Tetragonal SrGeSn2O6 from first principles

SrGeSn2O6 was modelled from PbGeHf2O6 (P4/mmm; itself made from PbTiO3 by substitution) by replacing Hf by Ti, then replacing Ti by Sn, then replacing Pb by Sr.

Method
Structure relaxed by PBEsol in the program VASP. Also run on that structure: the hybrid HSE06@PBE (GPAW) and r2SCAN (VASP). Relaxed separately: the machine-learned potential MACE-MPA-0.

Computing times, on virtual CPUs of a shared server
Method | k-points | One run
PBEsol (VASP) | 7×7×3 | not given
r2SCAN (VASP) | 7×7×3 | not given
HSE06@PBE (GPAW) | 4×4×2 | 2.9 min on 4 CPUs
MACE-MPA-0 | n/a | under 1 s on 1 CPU
One run is the wall time to compute the 10-atom cell from scratch, at fixed geometry with those k-points, plus any analysis of its bands, orbitals and charges, which differs between methods.

A machine-learned potential finds that this structure, once disturbed, distorts and gains at least 180 meV per atom.

Structure
data_SrGeSn2O6
_symmetry_space_group_name_H-M 'P4/mmm'
_symmetry_Int_Tables_number 123
_cell_length_a 4.038
_cell_length_b 4.038
_cell_length_c 8.071
_cell_angle_alpha 90
_cell_angle_beta 90
_cell_angle_gamma 90
loop_
_atom_site_label
_atom_site_fract_x
_atom_site_fract_y
_atom_site_fract_z
O1 0 0.5 0.249
O2 0.5 0.5 0
O3 0.5 0.5 0.5
Ge1 0 0 0
Sn1 0.5 0.5 0.2474
Sr1 0 0 0.5

Sn has 6 O at 2.00 to 2.04 Å.

Stability
At 0 K, PBEsol finds it unstable, with imaginary vibration at the zone centre (down to 211i cm⁻¹).

Properties
Band gap (eV): PBEsol gives 1.69, HSE06@PBE gives 3.54, r2SCAN gives 2.59
Formation energy (eV/atom): PBEsol gives −1.695, MACE-MPA-0 gives −1.724
Volume per atom (Å³): PBEsol gives 13.16, MACE-MPA-0 gives 13.58
Highest TO phonon at Γ (cm⁻¹): PBEsol gives 789, MACE-MPA-0 gives 790

In PBEsol the gap is indirect; the valence edge is mainly O p; the conduction edge is mainly Sn s and O s.